Computed properties of Mn2CuZn (P4/mmm)

Mn2CuZn was modelled from Mn2AuZn (P4/mmm; itself made from MnZn by substitution) by replacing Au by Cu.

PBEsol: plane-wave DFT (VASP), gave the structure
SevenNet-0: machine-learned potential, relaxed for itself

Computing times, on virtual CPUs of a shared server
Method | k-points | One run
PBEsol (VASP) | 9×9×7 | 3.8 min on 2 CPUs
SevenNet-0 | n/a | under 1 s on 1 CPU
One run is the wall time to compute the 8-atom cell from scratch, at fixed geometry with those k-points, plus any analysis of its bands, orbitals and charges, which differs between methods.

The density of states is a broadened average over interpolated bands, and can be 20% or more from the value at the Fermi level itself. The formation energy's elemental references include antiferromagnetic fcc Mn. Bulk Mn2CuZn was computed with one antiparallel order, which can lower its symmetry. At its relaxed geometry under PBEsol, the parallel order ends about 105 meV per magnetic atom higher, and no other order was tried.

The crystal is tetragonal (P4/mmm). Its 8-atom cell in extended XYZ format, in Å:
8
Lattice="-4.1961 0 0 0 0 -4.1961 0 -5.7072 0" pbc="T T T"
Mn 0 -1.484 0
Mn 0 -4.223 0
Mn -2.098 -1.484 -2.098
Mn -2.098 -4.223 -2.098
Zn -2.098 0 0
Zn 0 0 -2.098
Cu -2.098 -2.854 0
Cu 0 -2.854 -2.098

Property | PBEsol | SevenNet-0
Formation energy (eV/atom) | 0.152 | 0.139
Volume per atom (Å³) | 12.56 | 13.46
Bulk modulus (GPa) | n/a | 67
Density of states within 0.4 eV of E_F (states/eV per atom) | 0.63 | n/a

It has no band gap in PBEsol, and the states at the Fermi level are mainly Mn d.

At 0 K, SevenNet-0 finds no imaginary vibration in a supercell of 64 atoms. In PBEsol it is unstable against its elements.